Relaxed structures: GeSi5

In GeSi5 at 3 GPa, every Ge atom was replaced by C or Sn. Each began in the structure of GeSi5, and the atoms and the lattice relaxed at 3 GPa within its symmetry.

CSi5 (P3m1), at 3 GPa, relaxed in PBEsol (GPAW):
{"group": "P3m1", "cell": {"a": 3.529, "c": 8.98}, "sites": [["C", "1a", 0, 0, 0.5027], ["Si", "1a", 0, 0, 0.7147], ["Si", "1b", "1/3", "2/3", 0.0798], ["Si", "1b", "1/3", "2/3", 0.8229], ["Si", "1c", "2/3", "1/3", 0.1856], ["Si", "1c", "2/3", "1/3", 0.4444]]}

SnSi5 (P3m1), at 3 GPa, relaxed in PBEsol (GPAW):
{"group": "P3m1", "cell": {"a": 3.921, "c": 9.659}, "sites": [["Si", "1a", 0, 0, 0.7676], ["Si", "1b", "1/3", "2/3", 0.0832], ["Si", "1b", "1/3", "2/3", 0.8415], ["Si", "1c", "2/3", "1/3", 0.1573], ["Si", "1c", "2/3", "1/3", 0.3971], ["Sn", "1a", 0, 0, 0.5032]]}
